Relaxed structures: SbNbN2Cl2

Sheets with different numbers of (0001) layers were taken from layered SbNbN2Cl2, stacked as in the bulk. Indices refer to the conventional cell of the ordered crystal (R3m). Each sheet stands free in vacuum, and its atoms and in-plane lattice relaxed.

A sheet of SbNbN2Cl2 (R3m), 1 layer, unstable to distortion according to a learned potential, relaxed in PBE+D3(BJ) (VASP):
6
Lattice="3.5551 0 0 -1.7776 3.0788 0 0 0 19.5349" pbc="T T F"
Cl 1.778 1.026 6.46
Nb 0 0 8.267
N 0 2.053 8.554
N 0 0 10.287
Sb 0 2.053 11.139
Cl 1.778 1.026 13.066

A sheet of SbNbN2Cl2 (R3m), 2 layers, relaxed in PBE+D3(BJ) (VASP):
12
Lattice="3.5561 0 0 -1.7781 3.0797 0 0 0 29.0019" pbc="T T F"
Cl 1.778 1.027 6.42
Nb 0 0 8.224
N 0 2.053 8.514
N 0 0 10.242
Sb 0 2.053 11.09
Cl 1.778 1.027 13.028
Cl 0 0 15.991
Nb 0 2.053 17.771
N 1.778 1.027 18.071
N 0 2.053 19.797
Sb 1.778 1.027 20.637
Cl 0 0 22.563
